Relaxed structures: Ge2SbAsTe5

One point defect at a time was put into Ge2SbAsTe5: Te vacancy (next to 3 Sb); Sb interstitial. The perfect cell has 36 atoms. Its lattice was held, and the atoms relaxed.

A neutral Sb interstitial in Ge2SbAsTe5 (P3m1), 36-atom cell, relaxed in rev-vdW-DF2 (VASP):
37
Lattice="8.4241 0 0 -4.212 7.2954 0 0 0 16.897" pbc="T T T"
Te 4.474 6.023 0.95
As 4.068 3.572 1.559
Te 0.153 4.904 1.609
Te 6.403 1.099 1.744
Te 2.053 1.251 1.802
As 2.086 3.616 3.181
Sb 6.261 3.568 3.247
As 0.041 0.149 3.343
As 0.125 7.125 3.272
Te 4.183 2.38 5.14
Te -2.062 6.126 5.107
Te 2.121 6.076 5.073
Te 0.024 2.422 5.208
Ge 6.325 1.179 6.716
Ge 4.296 4.761 6.724
Ge 2.111 1.133 6.797
Ge 0.054 4.903 6.763
Te -2.067 3.644 8.46
Te 2.164 3.661 8.456
Te -4.183 7.258 8.474
Te 0.035 7.287 8.507
Ge 0.093 2.352 10.083
Ge 4.29 2.415 10.171
Ge -2.065 6.03 10.158
Ge 2.175 6.004 10.163
Te 2.147 1.216 11.8
Te 6.445 1.23 11.764
Te 0.059 4.781 11.787
Te 4.265 4.846 11.866
Sb 0.134 7.234 13.618
Sb -1.998 3.565 13.832
Sb -4.114 7.261 13.849
Sb 2.163 3.589 13.87
Te -1.851 6.096 15.45
Te 4.293 2.303 15.517
Te 2.105 6.101 15.512
Te 0.056 2.398 15.657
